Relaxed structures: Ni3PSn2Cl

A uniaxial stress strained Ni3PSn2Cl along [11-20]. Positive strain is tensile. The atoms and the rest of the lattice relaxed, so that the only stress is the imposed one.

Ni3PSn2Cl (R3m), -2% uniaxial strain along [11-20], relaxed in PBE (VASP):
{"group": "Cm", "cell": {"a": 9.601, "b": 5.395, "c": 5.566, "beta": 125.19}, "sites": [["Cl", "2a", 0.2196, 0.5, 0.154], ["Ni", "2a", 0.0107, 0, 0.5218], ["Ni", "4b", 0.2538, 0.245, 0.5177], ["P", "2a", 0.2832, 0, 0.8522], ["Sn", "2a", 0.485, 0, 0.4546], ["Sn", "2a", 0.4939, 0.5, 0.982]]}

Ni3PSn2Cl (R3m), -1% uniaxial strain along [11-20], relaxed in PBE (VASP):
{"group": "Cm", "cell": {"a": 9.568, "b": 5.45, "c": 5.547, "beta": 125.14}, "sites": [["Cl", "2a", 0.2191, 0.5, 0.1548], ["Ni", "2a", 0.0104, 0, 0.5201], ["Ni", "4b", 0.254, 0.2446, 0.5181], ["P", "2a", 0.2835, 0, 0.8518], ["Sn", "2a", 0.4851, 0, 0.4552], ["Sn", "2a", 0.4939, 0.5, 0.9818]]}

Ni3PSn2Cl (R3m), +1% uniaxial strain along [11-20], relaxed in PBE (VASP):
{"group": "Cm", "cell": {"a": 9.504, "b": 5.56, "c": 5.512, "beta": 125.03}, "sites": [["Cl", "2a", 0.2181, 0.5, 0.1567], ["Ni", "2a", 0.0098, 0, 0.5171], ["Ni", "4b", 0.2544, 0.2437, 0.519], ["P", "2a", 0.2841, 0, 0.8508], ["Sn", "2a", 0.4853, 0, 0.4561], ["Sn", "2a", 0.4938, 0.5, 0.9813]]}

Ni3PSn2Cl (R3m), +2% uniaxial strain along [11-20], relaxed in PBE (VASP):
{"group": "Cm", "cell": {"a": 9.476, "b": 5.615, "c": 5.495, "beta": 124.98}, "sites": [["Cl", "2a", 0.2176, 0.5, 0.1578], ["Ni", "2a", 0.0096, 0, 0.5156], ["Ni", "4b", 0.2546, 0.2434, 0.5194], ["P", "2a", 0.2843, 0, 0.8503], ["Sn", "2a", 0.4855, 0, 0.4566], ["Sn", "2a", 0.4938, 0.5, 0.981]]}

Ni3PSn2Cl (R3m), +2% uniaxial strain along [11-20], other dimensions held, relaxed in PBE (VASP):
{"group": "Cm", "cell": {"a": 9.535, "b": 5.615, "c": 5.53, "beta": 125.08}, "sites": [["Cl", "2a", 0.2189, 0.5, 0.1605], ["Ni", "2a", 0.01, 0, 0.5169], ["Ni", "4b", 0.2545, 0.2431, 0.5195], ["P", "2a", 0.2837, 0, 0.8487], ["Sn", "2a", 0.485, 0, 0.455], ["Sn", "2a", 0.4933, 0.5, 0.9798]]}
